Relaxed structures: TaNbRu2Cu4

A uniaxial stress strained TaNbRu2Cu4 along [001]. Positive strain is tensile. Indices refer to the conventional cell of the ordered crystal (Pmm2). On the tetragonal axes of the simpler crystal in which Cu and Ru aren't told apart, [001] is of the type <001>. The atoms and the rest of the lattice relaxed, so that the only stress is the imposed one.

TaNbRu2Cu4 (Pmm2), -2% uniaxial strain along [001], relaxed in r2SCAN (VASP):
{"group": "Pmm2", "cell": {"a": 3.683, "b": 3.921, "c": 7.526}, "sites": [["Cu", "1b", 0, 0.5, 0.2393], ["Cu", "1b", 0, 0.5, 0.7541], ["Cu", "1c", 0.5, 0, 0.2442], ["Cu", "1d", 0.5, 0.5, 0.0129], ["Nb", "1a", 0, 0, 0.5014], ["Ru", "1c", 0.5, 0, 0.7617], ["Ru", "1d", 0.5, 0.5, 0.4936], ["Ta", "1a", 0, 0, 0.9928]]}

TaNbRu2Cu4 (Pmm2), -2% uniaxial strain along [001], relaxed in PBEsol (VASP):
{"group": "Pmm2", "cell": {"a": 3.674, "b": 3.895, "c": 7.472}, "sites": [["Cu", "1b", 0, 0.5, 0.24], ["Cu", "1b", 0, 0.5, 0.7536], ["Cu", "1c", 0.5, 0, 0.2447], ["Cu", "1d", 0.5, 0.5, 0.0121], ["Nb", "1a", 0, 0, 0.5017], ["Ru", "1c", 0.5, 0, 0.7606], ["Ru", "1d", 0.5, 0.5, 0.494], ["Ta", "1a", 0, 0, 0.9933]]}

TaNbRu2Cu4 (Pmm2), -1% uniaxial strain along [001], relaxed in r2SCAN (VASP):
{"group": "Pmm2", "cell": {"a": 3.664, "b": 3.91, "c": 7.603}, "sites": [["Cu", "1b", 0, 0.5, 0.2393], ["Cu", "1b", 0, 0.5, 0.7538], ["Cu", "1c", 0.5, 0, 0.2446], ["Cu", "1d", 0.5, 0.5, 0.0126], ["Nb", "1a", 0, 0, 0.5014], ["Ru", "1c", 0.5, 0, 0.762], ["Ru", "1d", 0.5, 0.5, 0.4942], ["Ta", "1a", 0, 0, 0.9922]]}

TaNbRu2Cu4 (Pmm2), -1% uniaxial strain along [001], relaxed in PBEsol (VASP):
{"group": "Pmm2", "cell": {"a": 3.655, "b": 3.884, "c": 7.548}, "sites": [["Cu", "1b", 0, 0.5, 0.2401], ["Cu", "1b", 0, 0.5, 0.7532], ["Cu", "1c", 0.5, 0, 0.245], ["Cu", "1d", 0.5, 0.5, 0.0119], ["Nb", "1a", 0, 0, 0.5017], ["Ru", "1c", 0.5, 0, 0.7609], ["Ru", "1d", 0.5, 0.5, 0.4946], ["Ta", "1a", 0, 0, 0.9927]]}

TaNbRu2Cu4 (Pmm2), +1% uniaxial strain along [001], relaxed in r2SCAN (VASP):
{"group": "Pmm2", "cell": {"a": 3.624, "b": 3.895, "c": 7.757}, "sites": [["Cu", "1b", 0, 0.5, 0.2393], ["Cu", "1b", 0, 0.5, 0.7534], ["Cu", "1c", 0.5, 0, 0.2451], ["Cu", "1d", 0.5, 0.5, 0.0121], ["Nb", "1a", 0, 0, 0.5015], ["Ru", "1c", 0.5, 0, 0.7624], ["Ru", "1d", 0.5, 0.5, 0.4955], ["Ta", "1a", 0, 0, 0.9907]]}

TaNbRu2Cu4 (Pmm2), +1% uniaxial strain along [001], relaxed in PBEsol (VASP):
{"group": "Pmm2", "cell": {"a": 3.617, "b": 3.866, "c": 7.701}, "sites": [["Cu", "1b", 0, 0.5, 0.2402], ["Cu", "1b", 0, 0.5, 0.7526], ["Cu", "1c", 0.5, 0, 0.2455], ["Cu", "1d", 0.5, 0.5, 0.0114], ["Nb", "1a", 0, 0, 0.5018], ["Ru", "1c", 0.5, 0, 0.7614], ["Ru", "1d", 0.5, 0.5, 0.4959], ["Ta", "1a", 0, 0, 0.9911]]}

TaNbRu2Cu4 (Pmm2), +2% uniaxial strain along [001], relaxed in r2SCAN (VASP):
{"group": "Pmm2", "cell": {"a": 3.603, "b": 3.889, "c": 7.834}, "sites": [["Cu", "1b", 0, 0.5, 0.2394], ["Cu", "1b", 0, 0.5, 0.7532], ["Cu", "1c", 0.5, 0, 0.2453], ["Cu", "1d", 0.5, 0.5, 0.0118], ["Nb", "1a", 0, 0, 0.5015], ["Ru", "1c", 0.5, 0, 0.7628], ["Ru", "1d", 0.5, 0.5, 0.4962], ["Ta", "1a", 0, 0, 0.9899]]}

TaNbRu2Cu4 (Pmm2), +2% uniaxial strain along [001], relaxed in PBEsol (VASP):
{"group": "Pmm2", "cell": {"a": 3.598, "b": 3.859, "c": 7.777}, "sites": [["Cu", "1b", 0, 0.5, 0.2403], ["Cu", "1b", 0, 0.5, 0.7524], ["Cu", "1c", 0.5, 0, 0.2457], ["Cu", "1d", 0.5, 0.5, 0.0112], ["Nb", "1a", 0, 0, 0.5017], ["Ru", "1c", 0.5, 0, 0.7617], ["Ru", "1d", 0.5, 0.5, 0.4966], ["Ta", "1a", 0, 0, 0.9904]]}

TaNbRu2Cu4 (Pmm2), +2% uniaxial strain along [001], other dimensions held, relaxed in r2SCAN (VASP):
{"group": "Pmm2", "cell": {"a": 3.644, "b": 3.901, "c": 7.834}, "sites": [["Cu", "1b", 0, 0.5, 0.2395], ["Cu", "1b", 0, 0.5, 0.7525], ["Cu", "1c", 0.5, 0, 0.2452], ["Cu", "1d", 0.5, 0.5, 0.0122], ["Nb", "1a", 0, 0, 0.5017], ["Ru", "1c", 0.5, 0, 0.7632], ["Ru", "1d", 0.5, 0.5, 0.4963], ["Ta", "1a", 0, 0, 0.9894]]}

TaNbRu2Cu4 (Pmm2), +2% uniaxial strain along [001], other dimensions held, relaxed in PBEsol (VASP):
{"group": "Pmm2", "cell": {"a": 3.637, "b": 3.874, "c": 7.777}, "sites": [["Cu", "1b", 0, 0.5, 0.2403], ["Cu", "1b", 0, 0.5, 0.7519], ["Cu", "1c", 0.5, 0, 0.2457], ["Cu", "1d", 0.5, 0.5, 0.0114], ["Nb", "1a", 0, 0, 0.502], ["Ru", "1c", 0.5, 0, 0.7621], ["Ru", "1d", 0.5, 0.5, 0.4967], ["Ta", "1a", 0, 0, 0.9899]]}
